Relaxed structures: KZnP

The outermost plane of K on both faces of a (11-20) film of KZnP was replaced by Na, Rb or Cs. The film has 15 atoms in its cell. They relaxed, at the in-plane lattice that an earlier step gave it.

A (11-20) film of KZnP, about 10 Å thick (on the ordered crystal's own axes), relaxed in PBEsol:
15
Lattice="5.0701 0 0 0 6.9832 0 0 0 21.0634" pbc="T T F"
K 0 3.754 6.115
P 2.535 5.698 6.346
Zn 2.535 0.778 7.052
Zn 2.535 4.791 8.447
P 2.535 2.435 8.546
K 0 6.936 8.584
Zn 2.535 1.187 10.532
K 0 3.544 10.532
P 2.535 5.844 10.532
P 2.535 2.435 12.517
K 0 6.936 12.479
Zn 2.535 4.791 12.617
Zn 2.535 0.778 14.011
P 2.535 5.698 14.717
K 0 3.754 14.948

A (11-20) film of KZnP, about 10 Å thick (on the ordered crystal's own axes), relaxed in r2SCAN:
15
Lattice="5.0701 0 0 0 6.9832 0 0 0 21.0634" pbc="T T F"
K 0 3.725 6.047
P 2.535 5.708 6.326
Zn 2.535 0.789 7.02
Zn 2.535 4.791 8.431
P 2.535 2.431 8.53
K 0 6.939 8.563
Zn 2.535 1.192 10.532
K 0 3.551 10.532
P 2.535 5.846 10.532
P 2.535 2.431 12.534
K 0 6.939 12.501
Zn 2.535 4.791 12.633
Zn 2.535 0.789 14.043
P 2.535 5.708 14.738
K 0 3.725 15.016

A (11-20) film of KZnP, about 10 Å thick (on the ordered crystal's own axes), with Na for the outermost K, relaxed in PBEsol:
15
Lattice="5.0701 0 0 0 6.9832 0 0 0 21.8336" pbc="T T F"
Na 0 4.487 6.323
P 2.535 5.582 6.726
Zn 2.535 0.688 7.415
Zn 2.535 4.633 8.829
P 2.535 2.297 8.946
K 0 6.892 9.01
Zn 2.535 1.059 10.917
K 0 3.428 10.917
P 2.535 5.712 10.917
K 0 6.892 12.824
P 2.535 2.297 12.888
Zn 2.535 4.633 13.004
Zn 2.535 0.688 14.419
P 2.535 5.582 15.108
Na 0 4.487 15.511

A (11-20) film of KZnP, about 10 Å thick (on the ordered crystal's own axes), with Na for the outermost K, relaxed in r2SCAN:
15
Lattice="5.0701 0 0 0 6.9832 0 0 0 21.8336" pbc="T T F"
Na 0 4.497 6.241
P 2.535 5.588 6.707
Zn 2.535 0.697 7.38
Zn 2.535 4.626 8.815
P 2.535 2.289 8.93
K 0 6.884 8.984
Zn 2.535 1.059 10.917
K 0 3.426 10.917
P 2.535 5.71 10.917
K 0 6.884 12.849
P 2.535 2.289 12.904
Zn 2.535 4.626 13.018
Zn 2.535 0.697 14.453
P 2.535 5.588 15.126
Na 0 4.497 15.592

A (11-20) film of KZnP, about 10 Å thick (on the ordered crystal's own axes), with Rb for the outermost K, relaxed in PBEsol:
15
Lattice="5.0701 0 0 0 6.9832 0 0 0 21.8336" pbc="T T F"
Rb 0 3.629 6.37
P 2.535 5.733 6.728
Zn 2.535 0.802 7.452
Zn 2.535 4.811 8.826
P 2.535 2.458 8.94
K 0 6.933 8.967
Zn 2.535 1.204 10.917
K 0 3.558 10.917
P 2.535 5.862 10.917
P 2.535 2.458 12.894
K 0 6.933 12.866
Zn 2.535 4.811 13.007
Zn 2.535 0.802 14.382
P 2.535 5.733 15.106
Rb 0 3.629 15.464

A (11-20) film of KZnP, about 10 Å thick (on the ordered crystal's own axes), with Rb for the outermost K, relaxed in r2SCAN:
15
Lattice="5.0701 0 0 0 6.9832 0 0 0 21.8336" pbc="T T F"
Rb 0 3.595 6.285
P 2.535 5.745 6.706
Zn 2.535 0.813 7.422
Zn 2.535 4.811 8.809
P 2.535 2.455 8.924
K 0 6.94 8.947
Zn 2.535 1.209 10.917
K 0 3.566 10.917
P 2.535 5.864 10.917
P 2.535 2.455 12.91
K 0 6.94 12.886
Zn 2.535 4.811 13.024
Zn 2.535 0.813 14.412
P 2.535 5.745 15.128
Rb 0 3.595 15.548

A (11-20) film of KZnP, about 10 Å thick (on the ordered crystal's own axes), with Cs for the outermost K, relaxed in PBEsol:
15
Lattice="5.0701 0 0 0 6.9832 0 0 0 21.8336" pbc="T T F"
Cs 0 3.519 6.185
P 2.535 5.764 6.726
Zn 2.535 0.824 7.465
Zn 2.535 4.825 8.821
P 2.535 2.478 8.949
K 0 6.935 8.966
Zn 2.535 1.219 10.917
K 0 3.569 10.917
P 2.535 5.878 10.917
P 2.535 2.478 12.885
K 0 6.935 12.867
Zn 2.535 4.825 13.012
Zn 2.535 0.824 14.368
P 2.535 5.764 15.108
Cs 0 3.519 15.649

A (11-20) film of KZnP, about 10 Å thick (on the ordered crystal's own axes), with Cs for the outermost K, relaxed in r2SCAN:
15
Lattice="5.0701 0 0 0 6.9832 0 0 0 21.8336" pbc="T T F"
Cs 0 3.48 6.068
P 2.535 5.779 6.701
Zn 2.535 0.835 7.44
Zn 2.535 4.825 8.802
P 2.535 2.476 8.934
K 0 6.941 8.948
Zn 2.535 1.225 10.917
K 0 3.58 10.917
P 2.535 5.88 10.917
P 2.535 2.476 12.9
K 0 6.941 12.885
Zn 2.535 4.825 13.031
Zn 2.535 0.835 14.393
P 2.535 5.779 15.133
Cs 0 3.48 15.766
